Relaxed structures: Y2Si2O7

In Y2Si2O7, a fraction x of the Y atoms was replaced by Lu. Every composition used one cell of 11 atoms with 2 of these sites, and the atoms and the lattice relaxed.

Y2Si2O7 (C2/m), relaxed in mBEEF (VASP):
{"group": "C2/m", "cell": {"a": 6.874, "b": 9.016, "c": 4.748, "beta": 102.02}, "sites": [["O", "2c", 0, 0, 0.5], ["O", "4i", 0.1211, 0.5, 0.2883], ["O", "8j", 0.2333, 0.1481, 0.2214], ["Si", "4i", 0.2163, 0, 0.4113], ["Y", "4g", 0, 0.3076, 0]]}

YLuSi2O7 (C2), relaxed in LDA (VASP):
{"group": "C2", "cell": {"a": 6.751, "b": 8.803, "c": 4.707, "beta": 101.74}, "sites": [["Lu", "2a", 0, 0.3086, 0], ["O", "2b", 0, 0.9875, 0.5], ["O", "4c", 0.1142, 0.5012, 0.2825], ["O", "4c", 0.2316, 0.1535, 0.2224], ["O", "4c", 0.2438, 0.8491, 0.2189], ["Si", "4c", 0.2215, 0.9996, 0.4131], ["Y", "2a", 0, 0.697, 0]]}

YLuSi2O7 (C2), relaxed in r2SCAN+D3(BJ)-ATM (our DFT code):
{"group": "C2", "cell": {"a": 6.815, "b": 8.875, "c": 4.718, "beta": 101.82}, "sites": [["Lu", "2a", 0, 0.3095, 0], ["O", "2b", 0, 0.9857, 0.5], ["O", "4c", 0.1182, 0.5015, 0.2842], ["O", "4c", 0.2291, 0.152, 0.2242], ["O", "4c", 0.2435, 0.851, 0.2197], ["Si", "4c", 0.2191, 0.9995, 0.4131], ["Y", "2a", 0, 0.697, 0]]}

YLuSi2O7 (C2), relaxed in mBEEF (VASP):
{"group": "C2", "cell": {"a": 6.818, "b": 8.943, "c": 4.747, "beta": 102.02}, "sites": [["Lu", "2a", 0, 0.312, 0], ["O", "2b", 0, 0.987, 0.5], ["O", "4c", 0.1196, 0.501, 0.2883], ["O", "4c", 0.2266, 0.1506, 0.2225], ["O", "4c", 0.2393, 0.8522, 0.2175], ["Si", "4c", 0.2168, 0.9994, 0.4105], ["Y", "2a", 0, 0.6947, 0]]}

YLuSi2O7 (C2), relaxed in HSE06 (VASP):
{"group": "C2", "cell": {"a": 6.818, "b": 8.941, "c": 4.737, "beta": 101.96}, "sites": [["Lu", "2a", 0, 0.3097, 0], ["O", "2b", 0, 0.9913, 0.5], ["O", "4c", 0.1183, 0.5008, 0.2864], ["O", "4c", 0.2305, 0.1506, 0.222], ["O", "4c", 0.2391, 0.8513, 0.2186], ["Si", "4c", 0.2182, 0.9997, 0.4112], ["Y", "2a", 0, 0.6942, 0]]}

Lu2Si2O7 (C2/m), relaxed in mBEEF (VASP):
{"group": "C2/m", "cell": {"a": 6.732, "b": 8.841, "c": 4.759, "beta": 102.01}, "sites": [["Lu", "4g", 0, 0.3068, 0], ["O", "2c", 0, 0, 0.5], ["O", "4i", 0.1167, 0.5, 0.2855], ["O", "8j", 0.2355, 0.1508, 0.2211], ["Si", "4i", 0.2199, 0, 0.4122]]}
